Computed properties of Ba2PbSnSe6 (P4/mmm)

Ba2PbSnSe6 was built from Ba2ZrSnO6 (P4/mmm; itself made from BaZrO3 by substitution) by replacing O by Se, then replacing Zr by Pb.

How was it computed?
VASP relaxed the cell in PBEsol, with PBE PAW potentials (Se, Sn_d, Ba_sv, Pb_d), a 450 eV cutoff, Gaussian smearing of 0.1 eV. A copy was also relaxed with the machine-learned potential SevenNet-l3i5.

Computing times, on virtual CPUs of a shared server
Method | k-points | One run
PBEsol (VASP) | 6×6×3 | 3.1 min on 1 CPU
r2SCAN (VASP) | 6×6×3 | 4.7 min on 2 CPUs
SevenNet-l3i5 | n/a | under 1 s on 1 CPU
One run is the wall time to compute the 10-atom cell from scratch, at fixed geometry with those k-points, plus any analysis of its bands, orbitals and charges, which differs between methods.

A machine-learned potential finds that this structure, once disturbed, distorts and gains at least 200 meV per atom. The density of states is a broadened average over interpolated bands, and can be 20% or more from the value at the Fermi level itself.

What does the calculation predict?
Formation energy (eV/atom): PBEsol gives −0.767, SevenNet-l3i5 gives −0.817
Volume per atom (Å³): PBEsol gives 30.63, SevenNet-l3i5 gives 31.44
Density of states at E_F (states/eV per atom): PBEsol gives 0.59

It has no band gap in PBEsol, and the states at the Fermi level are mainly Se p. With 8×8×4 k-points in place of 6×6×3, PBEsol gives a density of states at E_F of 0.54 states/eV per atom.

What is known of its stability?
At 0 K, SevenNet-l3i5 finds it unstable, with imaginary vibration at the zone centre (down to 66i cm⁻¹).

Where are the atoms?
Tetragonal, P4/mmm (No. 123), with a = 5.352 Å, c = 10.694 Å
Se 2f (0, 1/2, 0), 2h (1/2, 1/2, 0.2403), 2e (0, 1/2, 1/2)
Pb 1d (1/2, 1/2, 1/2)
Sn 1c (1/2, 1/2, 0)
Ba 2g (0, 0, 0.2401)